Relaxed structures: MgSe

In MgSe, every Se atom was replaced by O, S or Te. Each began in the structure of MgSe, and the atoms and the lattice relaxed within its symmetry.

MgSe (Fm-3m), relaxed in PBEsol+D3(BJ) (VASP):
{"group": "Fm-3m", "cell": {"a": 5.375}, "sites": [["Mg", "4a", 0, 0, 0], ["Se", "4b", 0, 0, 0.5]]}

MgS (Fm-3m), relaxed in PBEsol+D3(BJ) (VASP):
{"group": "Fm-3m", "cell": {"a": 5.115}, "sites": [["Mg", "4a", 0, 0, 0], ["S", "4b", 0, 0, 0.5]]}

MgTe (Fm-3m), relaxed in PBEsol+D3(BJ) (VASP):
{"group": "Fm-3m", "cell": {"a": 5.817}, "sites": [["Mg", "4a", 0, 0, 0], ["Te", "4b", 0, 0, 0.5]]}

MgS (Fm-3m), held on the lattice of MgSe, relaxed in PBEsol+D3(BJ) (VASP):
{"group": "Fm-3m", "cell": {"a": 5.375}, "sites": [["Mg", "4a", 0, 0, 0], ["S", "4b", 0, 0, 0.5]]}
